Monoclinic MgRhSi2 from first principles

The starting structure is a calculated one from the Alexandria database (agm002286105).

Method
PBEsol: plane-wave DFT (our DFT code), gave the structure
HSE06: hybrid DFT (our DFT code), relaxed for itself
PET-OMat-S: machine-learned potential, relaxed for itself

Computing times, on virtual CPUs of a shared AMD EPYC server
Method | k-points | One run
PBEsol (our DFT code) | 10×11×4 | 60 s on 1 CPU
r2SCAN (VASP) | 10×11×4 | not given
r2SCAN-L (VASP) | 10×11×4 | not given
HSEsol (our DFT code) | 8×9×3 | 57 s on 4 CPUs
HSE06 (our DFT code) | 8×9×3 | 53 s on 4 CPUs
PET-OMat-S | n/a | under 1 s on 1 CPU
PBEsol+DMFT (w2dynamics) | 10×10×4 | not given
One run is the wall time to compute the 8-atom cell from scratch, at fixed geometry with those k-points, plus any analysis of its bands, orbitals and charges, which differs between methods. DMFT's k-points and times are for primitive cells, which can have fewer atoms, and one run covers its bands and all the iterations of its loop.

A machine-learned potential finds that this structure, once disturbed, distorts and gains at least 6 meV per atom. HSE06 tends to make a metal's bands too wide and its moments too large, so a GGA is often nearer to measurement. The density of states is a broadened average over interpolated bands, and can be 20% or more from the value at the Fermi level itself.

Structure
data_MgRhSi2
_symmetry_space_group_name_H-M 'P21/m'
_symmetry_Int_Tables_number 11
_cell_length_a 3.754
_cell_length_b 3.681
_cell_length_c 9.253
_cell_angle_alpha 90
_cell_angle_beta 97.34
_cell_angle_gamma 90
loop_
_atom_site_label
_atom_site_fract_x
_atom_site_fract_y
_atom_site_fract_z
Mg1 0.1503 0.75 0.2124
Si1 0.596 0.25 0.0725
Si2 0.2502 0.25 0.4992
Rh1 0.6972 0.25 0.3347

Properties
Formation energy (eV/atom): PBEsol gives −0.518, HSE06 gives −0.574, PET-OMat-S gives −0.471
Volume per atom (Å³): PBEsol gives 15.85, HSE06 gives 15.92, PET-OMat-S gives 16.32
Bulk modulus (GPa): PBEsol gives 114, PET-OMat-S gives 110
Density of states at E_F (states/eV per atom): PBEsol gives 0.33, HSE06 gives 0.25
Shear modulus (GPa): PBEsol gives 34, PET-OMat-S gives 31

It has no band gap in PBEsol, and the states at the Fermi level are mainly Si p and Rh d. It has none in HSEsol or HSE06 either. Dynamical mean-field theory (PBEsol+DMFT in w2dynamics; U = 4.5 eV and J = 0.67 eV on Rh d) describes the paramagnet at 600 K. Such results depend on U and J. The paramagnet is a Fermi liquid. It has a mass enhancement of 1.0 and no large unscreened d moment.

Stability
At 0 K, PBEsol finds no imaginary vibration at the zone centre, though PET-OMat-S finds it unstable, with imaginary vibration in a supercell of 32 atoms (down to 67i cm⁻¹).